Relaxed structures: MgScRhZn

Films of MgScRhZn with (110) faces were cut to different thicknesses. Each has the bulk's composition, and bare surfaces. The in-plane lattice was held at the bulk's, and all atoms relaxed.

MgScRhZn (F-43m), relaxed in r2SCAN:
{"group": "F-43m", "cell": {"a": 6.42}, "sites": [["Mg", "4b", 0, 0, 0.5], ["Rh", "4c", 0.25, 0.25, 0.25], ["Sc", "4a", 0, 0, 0], ["Zn", "4d", 0.25, 0.25, 0.75]]}

MgScRhZn (F-43m), relaxed in PBEsol:
{"group": "F-43m", "cell": {"a": 6.382}, "sites": [["Mg", "4b", 0, 0, 0.5], ["Rh", "4c", 0.25, 0.25, 0.25], ["Sc", "4a", 0, 0, 0], ["Zn", "4d", 0.25, 0.25, 0.75]]}

The (110) surface of MgScRhZn (F-43m), 4.5 Å film, relaxed in r2SCAN:
8
Lattice="6.4198 0 0 0 4.5395 0 0 0 15.2564" pbc="T T F"
Sc 3.264 2.27 6.32
Mg 6.342 2.27 6.394
Zn 1.447 0 6.591
Rh 4.997 0 7.003
Rh 1.787 2.27 8.253
Zn 4.657 2.27 8.665
Sc 0.054 0 8.936
Mg 3.132 0 8.862

The (110) surface of MgScRhZn (F-43m), 4.5 Å film, relaxed in PBEsol:
8
Lattice="6.3818 0 0 0 4.5126 0 0 0 15.2564" pbc="T T F"
Sc 3.25 2.256 6.326
Mg 6.303 2.256 6.357
Zn 1.457 0 6.617
Rh 4.946 0 7.009
Rh 1.755 2.256 8.247
Zn 4.647 2.256 8.639
Sc 0.059 0 8.93
Mg 3.112 0 8.899

The (110) surface of MgScRhZn (F-43m), 6.8 Å film, relaxed in r2SCAN:
12
Lattice="6.4198 0 0 0 4.5395 0 0 0 17.5127" pbc="T T F"
Mg 6.393 2.27 6.413
Zn 1.533 0 6.489
Sc 3.244 2.27 6.485
Rh 4.893 0 6.702
Mg 3.187 0 8.756
Sc 6.402 0 8.756
Rh 1.638 2.27 8.756
Zn 4.796 2.27 8.756
Rh 4.893 0 10.811
Zn 1.533 0 11.023
Sc 3.244 2.27 11.028
Mg 6.393 2.27 11.1

The (110) surface of MgScRhZn (F-43m), 6.8 Å film, relaxed in PBEsol:
12
Lattice="6.3818 0 0 0 4.5126 0 0 0 17.5127" pbc="T T F"
Mg 6.353 2.256 6.408
Zn 1.534 0 6.513
Sc 3.228 2.256 6.512
Rh 4.851 0 6.717
Mg 3.166 0 8.756
Sc 6.367 0 8.756
Rh 1.62 2.256 8.756
Zn 4.78 2.256 8.756
Rh 4.851 0 10.796
Zn 1.534 0 11
Sc 3.228 2.256 11.001
Mg 6.353 2.256 11.104

The (110) surface of MgScRhZn (F-43m), 9.0 Å film, relaxed in r2SCAN:
16
Lattice="6.4198 0 0 0 4.5395 0 0 0 19.7691" pbc="T T F"
Mg 6.337 2.27 5.866
Sc 3.289 2.27 6.439
Zn 1.276 0 6.669
Rh 5.123 0 6.862
Rh 1.369 2.27 8.243
Zn 5.149 2.27 8.376
Mg 3.164 0 8.636
Sc 6.39 0 9.225
Sc 3.181 2.27 10.544
Mg 6.374 2.27 11.133
Zn 1.939 0 11.393
Rh 4.579 0 11.526
Rh 1.914 2.27 12.907
Zn 4.486 2.27 13.1
Sc 0.079 0 13.33
Mg 3.127 0 13.903

The (110) surface of MgScRhZn (F-43m), 9.0 Å film, relaxed in PBEsol:
16
Lattice="6.3818 0 0 0 4.5126 0 0 0 19.7691" pbc="T T F"
Mg 6.301 2.256 5.881
Sc 3.264 2.256 6.464
Zn 1.278 0 6.702
Rh 5.077 0 6.875
Rh 1.37 2.256 8.28
Zn 5.115 2.256 8.382
Mg 3.149 0 8.665
Sc 6.355 0 9.221
Sc 3.165 2.256 10.548
Mg 6.34 2.256 11.105
Zn 1.924 0 11.387
Rh 4.561 0 11.489
Rh 1.886 2.256 12.894
Zn 4.468 2.256 13.067
Sc 0.073 0 13.305
Mg 3.11 0 13.888

The (110) surface of MgScRhZn (F-43m), 11.3 Å film, relaxed in r2SCAN:
20
Lattice="6.4198 0 0 0 4.5395 0 0 0 22.0254" pbc="T T F"
Sc 3.258 2.27 6.447
Mg 6.395 2.27 6.391
Zn 1.52 0 6.5
Rh 4.899 0 6.731
Mg 3.192 0 8.742
Rh 1.624 2.27 8.659
Zn 4.801 2.27 8.716
Sc 6.41 0 8.786
Zn 1.629 0 11.013
Rh 4.796 0 11.013
Mg 0.014 2.27 11.013
Sc 3.189 2.27 11.013
Sc 6.41 0 13.239
Mg 3.192 0 13.284
Zn 4.801 2.27 13.309
Rh 1.624 2.27 13.366
Rh 4.899 0 15.295
Zn 1.52 0 15.525
Sc 3.258 2.27 15.578
Mg 6.395 2.27 15.635

The (110) surface of MgScRhZn (F-43m), 11.3 Å film, relaxed in PBEsol:
20
Lattice="6.3818 0 0 0 4.5126 0 0 0 22.0254" pbc="T T F"
Mg 6.353 2.256 6.389
Zn 1.524 0 6.549
Sc 3.241 2.256 6.472
Rh 4.856 0 6.76
Rh 1.609 2.256 8.653
Zn 4.777 2.256 8.723
Mg 3.172 0 8.769
Sc 6.373 0 8.802
Zn 1.618 0 11.013
Rh 4.771 0 11.013
Mg 0.018 2.256 11.013
Sc 3.172 2.256 11.013
Sc 6.373 0 13.223
Mg 3.172 0 13.256
Zn 4.777 2.256 13.303
Rh 1.609 2.256 13.372
Rh 4.856 0 15.266
Zn 1.524 0 15.476
Sc 3.241 2.256 15.553
Mg 6.353 2.256 15.636
